Relaxed structures: Sc2ZnAl

Films of Sc2ZnAl with (110) faces were cut to different thicknesses. Each has the bulk's composition, and bare surfaces. The in-plane lattice was held at the bulk's, and all atoms relaxed.

Sc2ZnAl (P4/mmm), relaxed in PBEsol (VASP):
{"group": "P4/mmm", "cell": {"a": 3.303, "c": 6.751}, "sites": [["Al", "1d", 0.5, 0.5, 0.5], ["Sc", "2g", 0, 0, 0.2414], ["Zn", "1c", 0.5, 0.5, 0]]}

The (110) surface of Sc2ZnAl (P4/mmm), 4.7 Å film, relaxed in r2SCAN (VASP):
8
Lattice="6.7937 0 0 0 4.7184 0 0 0 15.336" pbc="T T F"
Sc 1.63 2.359 6.254
Sc 5.163 2.359 6.254
Zn 0 0 6.733
Al 3.397 0 6.78
Zn 0 2.359 8.603
Al 3.397 2.359 8.556
Sc 1.63 0 9.082
Sc 5.163 0 9.082

The (110) surface of Sc2ZnAl (P4/mmm), 4.7 Å film, relaxed in PBEsol (VASP):
8
Lattice="6.7511 0 0 0 4.6715 0 0 0 15.336" pbc="T T F"
Sc 1.617 2.336 6.272
Sc 5.134 2.336 6.272
Zn 0 0 6.761
Al 3.376 0 6.776
Zn 0 2.336 8.575
Al 3.376 2.336 8.56
Sc 1.617 0 9.064
Sc 5.134 0 9.064

The (110) surface of Sc2ZnAl (P4/mmm), 7.0 Å film, relaxed in r2SCAN (VASP):
12
Lattice="6.7937 0 0 0 4.7184 0 0 0 17.6719" pbc="T T F"
Zn 0 0 6.529
Al 3.397 0 6.487
Sc 1.658 2.359 6.481
Sc 5.135 2.359 6.481
Sc 1.629 0 8.836
Sc 5.165 0 8.836
Zn 0 2.359 8.836
Al 3.397 2.359 8.836
Zn 0 0 11.143
Al 3.397 0 11.185
Sc 1.658 2.359 11.191
Sc 5.135 2.359 11.191

The (110) surface of Sc2ZnAl (P4/mmm), 7.0 Å film, relaxed in PBEsol (VASP):
12
Lattice="6.7511 0 0 0 4.6715 0 0 0 17.6719" pbc="T T F"
Al 3.376 0 6.503
Sc 1.647 2.336 6.518
Sc 5.104 2.336 6.518
Zn 0 0 6.561
Sc 1.619 0 8.836
Sc 5.132 0 8.836
Zn 0 2.336 8.836
Al 3.376 2.336 8.836
Zn 0 0 11.111
Al 3.376 0 11.169
Sc 1.647 2.336 11.154
Sc 5.104 2.336 11.154

The (110) surface of Sc2ZnAl (P4/mmm), 9.3 Å film, relaxed in r2SCAN (VASP):
16
Lattice="6.7937 0 0 0 4.7184 0 0 0 20.0079" pbc="T T F"
Sc 1.644 2.359 6.326
Sc 5.15 2.359 6.326
Zn 0 0 6.591
Al 3.397 0 6.596
Zn 0 2.359 8.635
Al 3.397 2.359 8.66
Sc 1.632 0 8.95
Sc 5.162 0 8.95
Sc 1.632 2.359 11.058
Sc 5.162 2.359 11.058
Al 3.397 0 11.347
Zn 0 0 11.373
Zn 0 2.359 13.417
Al 3.397 2.359 13.412
Sc 1.644 0 13.682
Sc 5.15 0 13.682

The (110) surface of Sc2ZnAl (P4/mmm), 9.3 Å film, relaxed in PBEsol (VASP):
16
Lattice="6.7511 0 0 0 4.6715 0 0 0 20.0079" pbc="T T F"
Sc 1.633 2.336 6.377
Sc 5.118 2.336 6.377
Zn 0 0 6.638
Al 3.376 0 6.617
Zn 0 2.336 8.665
Al 3.376 2.336 8.688
Sc 1.62 0 8.957
Sc 5.131 0 8.957
Sc 1.62 2.336 11.051
Sc 5.131 2.336 11.051
Zn 0 0 11.343
Al 3.376 0 11.32
Zn 0 2.336 13.37
Al 3.376 2.336 13.391
Sc 1.633 0 13.631
Sc 5.118 0 13.631
